Relaxed structures: CsPbF3

A uniaxial stress strained CsPbF3 along [001]. Positive strain is tensile. Indices refer to the conventional cell of the ordered crystal (Pm-3m). The atoms and the rest of the lattice relaxed, so that the only stress is the imposed one.

CsPbF3 (Pm-3m), -1% uniaxial strain along [001], relaxed in PBEsol (GPAW):
{"group": "P4/mmm", "cell": {"a": 4.813, "c": 4.756}, "sites": [["Cs", "1d", 0.5, 0.5, 0.5], ["F", "1b", 0, 0, 0.5], ["F", "2f", 0, 0.5, 0], ["Pb", "1a", 0, 0, 0]]}

CsPbF3 (Pm-3m), -0.5% uniaxial strain along [001], relaxed in PBEsol (GPAW):
{"group": "P4/mmm", "cell": {"a": 4.808, "c": 4.78}, "sites": [["Cs", "1d", 0.5, 0.5, 0.5], ["F", "1b", 0, 0, 0.5], ["F", "2f", 0, 0.5, 0], ["Pb", "1a", 0, 0, 0]]}

CsPbF3 (Pm-3m), +0.5% uniaxial strain along [001], relaxed in PBEsol (GPAW):
{"group": "P4/mmm", "cell": {"a": 4.799, "c": 4.828}, "sites": [["Cs", "1d", 0.5, 0.5, 0.5], ["F", "1b", 0, 0, 0.5], ["F", "2f", 0, 0.5, 0], ["Pb", "1a", 0, 0, 0]]}

CsPbF3 (Pm-3m), +1% uniaxial strain along [001], relaxed in PBEsol (GPAW):
{"group": "P4/mmm", "cell": {"a": 4.795, "c": 4.852}, "sites": [["Cs", "1d", 0.5, 0.5, 0.5], ["F", "1b", 0, 0, 0.5], ["F", "2f", 0, 0.5, 0], ["Pb", "1a", 0, 0, 0]]}

CsPbF3 (Pm-3m), +1% uniaxial strain along [001], other dimensions held, relaxed in PBEsol (GPAW):
{"group": "P4/mmm", "cell": {"a": 4.804, "c": 4.852}, "sites": [["Cs", "1d", 0.5, 0.5, 0.5], ["F", "1b", 0, 0, 0.5], ["F", "2f", 0, 0.5, 0], ["Pb", "1a", 0, 0, 0]]}
